Magnetic moments of KCrOF3 (Pbam)

The starting structure is that of CsVOF3 (Pbam), with V replaced by Cr, and Cs replaced by K.

VASP relaxed the atoms and the lattice in PBE+U, with PBE PAW potentials (O, F, K_sv, Cr_pv), a 520 eV cutoff, Gaussian smearing of 0.05 eV, U = 3.7 eV on Cr d and 3×2×6 k-points along the computed cell's own vectors. r2SCAN was run once at that geometry, with no U, from the same starting spins. Its potential for Cr has the 3p shell in the core. The spins are collinear and spin–orbit coupling is left out, so no moment has an orbital part. An atom's moment is the part within a sphere round it, so the atoms' moments needn't add up to the cell's. In a test, such moments on V to Ni lay typically 0.2 to 0.4 μB from measured ordered moments. In a test, a search of spin orders like the one below ended with antiparallel spins for three in four known antiferromagnets, and with parallel ones for seven in eight ferromagnets.

Computing times, on virtual CPUs of a shared Intel Xeon server
Method | k-points | Work | Runs | Total CPU time
PBE+U (VASP) | 3×2×6 | 1 cell of 24 atoms, relaxed | 8 | 6 h
r2SCAN (VASP) | 3×2×6 | 1 cell of 24 atoms, fixed geometry | 1 | 1.9 h
A total includes any relaxation, mostly from another method's geometry, and further runs for band edges, spin states, other properties or references, whose cells and meshes can differ.

The PBE+U formation energy is against the pure elements, each relaxed by the same method but with no U on Cr. It includes the fitted corrections of Wang et al. (2021) that the Materials Project uses: −0.687 eV for each O, −0.462 eV for each F and −1.999 eV for each Cr. In a test on known compounds, such values lay typically 0.05 eV per atom from measured enthalpies, and over 0.18 in one case of ten. It doesn't show whether the crystal is stable against other compounds.

The crystal is orthorhombic (Pbam). Its 24-atom cell in fractional coordinates:
a, b, c = 8.616, 11.286, 3.917 Å; α, β, γ = 90°, 90°, 90°
O 0.6583 0.9096 0
O 0.3417 0.0904 0
O 0.1583 0.5904 0
O 0.8417 0.4096 0
F 0.9772 0.8913 0
F 0.0228 0.1087 0
F 0.4772 0.6087 0
F 0.5228 0.3913 0
F 0.825 0.0165 0.5
F 0.175 0.9835 0.5
F 0.325 0.4835 0.5
F 0.675 0.5165 0.5
F 0.7124 0.1524 0
F 0.2876 0.8476 0
F 0.2124 0.3476 0
F 0.7876 0.6524 0
K 0.998 0.2852 0.5
K 0.002 0.7148 0.5
K 0.498 0.2148 0.5
K 0.502 0.7852 0.5
Cr 0.3065 0.496 0
Cr 0.6935 0.504 0
Cr 0.8065 0.004 0
Cr 0.1935 0.996 0

Spin moments in μB, in the same order of atoms:
PBE+U: −0.18 0.18 −0.18 0.18 0.00 0.00 0.00 0.00 0.01 −0.01 0.01 −0.01 0.00 0.00 0.00 0.00 0.00 0.00 0.00 0.00 2.17 −2.17 2.17 −2.17
r2SCAN: −0.15 0.15 −0.15 0.15 0.00 0.00 0.00 0.00 0.02 −0.02 0.02 −0.02 0.01 −0.01 0.01 −0.01 0.00 0.00 0.00 0.00 2.09 −2.09 2.09 −2.09

Property | Method and value
Net spin moment of the 24-atom cell | PBE+U gives 0.00 μB, r2SCAN gives 0.00 μB
Formation energy | PBE+U gives −2.648 eV/atom
Volume | PBE+U gives 15.87 Å³ per atom

In PBE+U the state given has antiparallel spins that cancel, and a gap at the computed k-points. Its spins started with sizes of 4 μB on Cr. The crystal was first relaxed from a start with parallel spins, and two other patterns of signs were then tried at that geometry. The lower lay 2 meV per atom of Cr below the first state, so it was relaxed in its turn and is the one given. The first had parallel spins, with a net moment of 8.00 μB for this cell. So small a difference leaves the true order open. The relaxation kept the symmetry of the atoms and their starting spins. Any distortions of under 0.02 Å were then averaged out.